Monoclinic CoTe5 from first principles

CoTe5 was derived from MnTe5 (Cmmm) by replacing Mn by Co.

Method
Structure relaxed by PBEsol in a DFT program.

Computing times, on virtual CPUs of a shared AMD EPYC server
Method | k-points | One run
PBEsol | 5×5×5 | 92 s on 1 CPU
r2SCAN | 5×5×5 | 47 s on 2 CPUs
HSE06 | 5×5×5 | 68 s on 12 CPUs
PBEsol+DMFT (w2dynamics) | 10×6×6 | not given
One run is the wall time to compute the 12-atom cell from scratch, at fixed geometry with those k-points, plus any analysis of its bands, orbitals and charges, which differs between methods. DMFT's k-points and times are for primitive cells, which can have fewer atoms, and one run covers its bands and all the iterations of its loop.

The properties listed below are for a state with no moment on Co. The density of states is a broadened average over interpolated bands, and can be 20% or more from the value at the Fermi level itself.

Structure
data_CoTe5
_symmetry_space_group_name_H-M 'P2/m'
_symmetry_Int_Tables_number 10
_cell_length_a 3.868
_cell_length_b 5.854
_cell_length_c 7.449
_cell_angle_alpha 90
_cell_angle_beta 103.7
_cell_angle_gamma 90
loop_
_atom_site_label
_atom_site_fract_x
_atom_site_fract_y
_atom_site_fract_z
Co1 0 0 0
Te1 0 0.5 0
Te2 0.6018 0 0.224
Te3 0.6557 0.5 0.3241

Properties
Formation energy (eV/atom): PBEsol gives 0.029
Volume per atom (Å³): PBEsol gives 27.31
Density of states within 0.4 eV of E_F (states/eV per atom): PBEsol gives 0.65

It has no band gap in PBEsol, and the states at the Fermi level are mainly Te p and Co d. The machine-learned potential SevenNet-l3i5 has no result, as it relaxes the parent to another structure. Dynamical mean-field theory (PBEsol+DMFT in w2dynamics; U = 7.3 eV and J = 0.88 eV on Co d; a static U of 2 eV on Te p) describes the paramagnet at 600 K. Such results depend on U and J, and some true Mott insulators stay metals. The paramagnet is a Fermi liquid. It has a mass enhancement of 1.3 and no large unscreened d moment.

Stability
At 0 K, PBEsol finds it unstable, with imaginary vibration at the zone centre (down to 62i cm⁻¹). r2SCAN in a DFT program and the hybrid HSE06 in a DFT program relax the crystal into a higher symmetry, or very nearly so. In PBEsol it is unstable against its elements.